Mo2Ir3Pt3 (Pm)

This crystal was built from MoIr3 (P63/mmc) by replacing 50% of the Ir by Pt in an ordered pattern.

r2SCAN: meta-GGA DFT (VASP), gave the structure
HSE06: hybrid DFT (VASP), at the r2SCAN geometry
MACE-MPA-0: machine-learned potential, relaxed for itself

Computing times, on virtual CPUs of a shared Intel Xeon server
Method | k-points | One run
r2SCAN (VASP) | 8×8×9 | not given
r2SCAN (GPAW) | 8×8×9 | 7.7 min on 8 CPUs
revTPSS (VASP) | 8×8×9 | not given
OFR2 (VASP) | 8×8×9 | not given
HSE06 (VASP) | 6×6×8 | not given
MACE-MPA-0 | n/a | under 1 s on 1 CPU
One run is the wall time to compute the 8-atom cell from scratch, at fixed geometry with those k-points, plus any analysis of its bands, orbitals and charges, which differs between methods. HSE06 (VASP) takes its exact exchange from every second k-point along each axis.

HSE06 tends to make a metal's bands too wide and its moments too large, so a GGA is often nearer to measurement. The density of states is a broadened average over interpolated bands, and can be 20% or more from the value at the Fermi level itself.

The crystal is monoclinic (Pm). Its primitive cell in JSON:
{"lattice_angstrom": [[5.5332, 0.0273, 0.0], [-2.743, 4.7826, 0.0], [0.0, 0.0, 4.4807]], "species": ["Mo", "Mo", "Ir", "Ir", "Ir", "Pt", "Pt", "Pt"], "fractional": [[0.341, 0.6688, 0.75], [0.6597, 0.3317, 0.25], [0.8361, 0.6665, 0.75], [0.3443, 0.1682, 0.75], [0.6602, 0.8294, 0.25], [0.1658, 0.3388, 0.25], [0.1593, 0.8297, 0.25], [0.8335, 0.1669, 0.75]]}

Formation energy (eV/atom): r2SCAN gives −0.233, MACE-MPA-0 gives −0.235
Volume per atom (Å³): r2SCAN gives 14.86, MACE-MPA-0 gives 14.83
Bulk modulus (GPa): MACE-MPA-0 gives 324
Density of states within 0.4 eV of E_F (states/eV per atom): r2SCAN gives 0.95, HSE06 gives 0.68

It has no band gap in r2SCAN, and the states at the Fermi level are mainly Ir d, Pt d and Mo d. It has none in HSE06 either.

At 0 K, MACE-MPA-0 finds no imaginary vibration in a supercell of 64 atoms. Its r2SCAN energy of mixing from MoIr3 and MoPt3 in the P63/mmc structure is +74 meV/atom.